Relaxed structures: Au3SbBi2

The outermost plane of Bi on both faces of a (100) film of Au3SbBi2 was replaced by As, Sn or Pb. The film has 24 atoms in its cell. They relaxed, at the in-plane lattice that an earlier step gave it.

A (100) film of Au3SbBi2, about 14 Å thick ({11-20} on the underlying hexagonal axes), relaxed in PBEsol:
24
Lattice="7.7804 0 0 0 5.5306 0 0 0 24.45" pbc="T T F"
Bi 5.266 1.383 6.551
Bi 2.514 4.148 6.551
Au 0 0 6.956
Au 0 2.765 6.956
Au 3.89 0 8.75
Au 3.89 2.765 8.75
Sb 1.471 1.383 8.9
Sb 6.31 4.148 8.9
Au 0 0 10.943
Au 0 2.765 10.943
Bi 5.148 1.383 11.127
Bi 2.632 4.148 11.127
Bi 1.258 1.383 13.323
Bi 6.522 4.148 13.323
Au 3.89 0 13.507
Au 3.89 2.765 13.507
Sb 5.361 1.383 15.55
Sb 2.419 4.148 15.55
Au 0 0 15.7
Au 0 2.765 15.7
Au 3.89 0 17.494
Au 3.89 2.765 17.494
Bi 1.376 1.383 17.899
Bi 6.404 4.148 17.899

A (100) film of Au3SbBi2, about 14 Å thick ({11-20} on the underlying hexagonal axes), with As for the outermost Bi, relaxed in PBEsol:
24
Lattice="7.7804 0 0 0 5.5306 0 0 0 24.3487" pbc="T T F"
As 5.644 1.383 6.796
As 2.137 4.148 6.796
Au 0 0 7.218
Au 0 2.765 7.218
Au 3.89 0 8.345
Au 3.89 2.765 8.345
Sb 1.542 1.383 9.083
Sb 6.239 4.148 9.083
Bi 5.157 1.383 10.901
Bi 2.624 4.148 10.901
Au 0 0 11.131
Au 0 2.765 11.131
Au 3.89 0 13.217
Au 3.89 2.765 13.217
Bi 1.267 1.383 13.447
Bi 6.514 4.148 13.447
Sb 5.432 1.383 15.266
Sb 2.348 4.148 15.266
Au 0 0 16.004
Au 0 2.765 16.004
Au 3.89 0 17.13
Au 3.89 2.765 17.13
As 1.754 1.383 17.553
As 6.027 4.148 17.553

A (100) film of Au3SbBi2, about 14 Å thick ({11-20} on the underlying hexagonal axes), with Sn for the outermost Bi, relaxed in PBEsol:
24
Lattice="7.7804 0 0 0 5.5306 0 0 0 24.3487" pbc="T T F"
Sn 5.357 1.383 6.67
Sn 2.424 4.148 6.67
Au 0 0 6.881
Au 0 2.765 6.881
Au 3.89 0 8.649
Au 3.89 2.765 8.649
Sb 1.453 1.383 8.826
Sb 6.327 4.148 8.826
Au 0 0 10.937
Au 0 2.765 10.937
Bi 5.155 1.383 11.063
Bi 2.626 4.148 11.063
Bi 1.264 1.383 13.286
Bi 6.516 4.148 13.286
Au 3.89 0 13.411
Au 3.89 2.765 13.411
Sb 5.343 1.383 15.522
Sb 2.437 4.148 15.522
Au 0 0 15.7
Au 0 2.765 15.7
Au 3.89 0 17.468
Au 3.89 2.765 17.468
Sn 1.467 1.383 17.679
Sn 6.314 4.148 17.679

A (100) film of Au3SbBi2, about 14 Å thick ({11-20} on the underlying hexagonal axes), with Pb for the outermost Bi, relaxed in PBEsol:
24
Lattice="7.7804 0 0 0 5.5306 0 0 0 24.3487" pbc="T T F"
Pb 5.186 1.383 6.516
Pb 2.594 4.148 6.516
Au 0 0 6.841
Au 0 2.765 6.841
Sb 1.484 1.383 8.749
Sb 6.297 4.148 8.749
Au 3.89 0 8.812
Au 3.89 2.765 8.812
Au 0 0 10.806
Au 0 2.765 10.806
Bi 5.168 1.383 11.17
Bi 2.613 4.148 11.17
Bi 1.277 1.383 13.179
Bi 6.503 4.148 13.179
Au 3.89 0 13.543
Au 3.89 2.765 13.543
Au 0 0 15.536
Au 0 2.765 15.536
Sb 5.374 1.383 15.6
Sb 2.407 4.148 15.6
Au 3.89 0 17.507
Au 3.89 2.765 17.507
Pb 1.296 1.383 17.832
Pb 6.484 4.148 17.832
